Fe2Ni (C2/m)

The starting structure is that of Fe (Fm-3m), with 1/3 of the Fe replaced by Ni in one ordered arrangement.

The geometry is from PBEsol (420 eV cutoff) under symmetry constraints. Values from the machine-learned potential MACE-MPA-0 follow a separate relaxation.

Computing times, on virtual CPUs of a shared Intel Xeon (Granite Rapids) server
Method | k-points | One run
PBEsol | 15×9×15 | 88 s on 12 CPUs
MACE-MPA-0 | n/a | under 1 s on 1 CPU
One run is the wall time to compute the 6-atom cell from scratch, at fixed geometry with those k-points, plus any analysis of its bands, orbitals and charges, which differs between methods.

The density of states is a broadened average over interpolated bands, and can be 20% or more from the value at the Fermi level itself. Bulk Fe2Ni was computed with parallel spins. At its relaxed geometry under PBEsol, the lower of two antiparallel starts ends about 25 meV per magnetic atom higher, and no other order was tried.

data_Fe2Ni
_symmetry_space_group_name_H-M 'C2/m'
_symmetry_Int_Tables_number 12
_cell_length_a 12.931
_cell_length_b 2.447
_cell_length_c 4.339
_cell_angle_alpha 90
_cell_angle_beta 108.42
_cell_angle_gamma 90
loop_
_atom_site_label
_atom_site_fract_x
_atom_site_fract_y
_atom_site_fract_z
Fe1 0.4188 0 0.0888
Fe2 0.2525 0 0.2543
Ni1 0.0832 0 0.4138

At 0 K, MACE-MPA-0 finds no imaginary vibration in a supercell of 48 atoms. In PBEsol it is unstable against its elements.

Formation energy (eV/atom): PBEsol gives 0.026, MACE-MPA-0 gives 0.023
Spin moment per atom (μB): PBEsol gives 1.78
Volume per atom (Å³): PBEsol gives 10.85, MACE-MPA-0 gives 11.56
Bulk modulus (GPa): MACE-MPA-0 gives 155
Density of states at E_F (states/eV per atom): PBEsol gives 0.96

It has no band gap in PBEsol, and the states at the Fermi level are mainly Fe d and Ni d.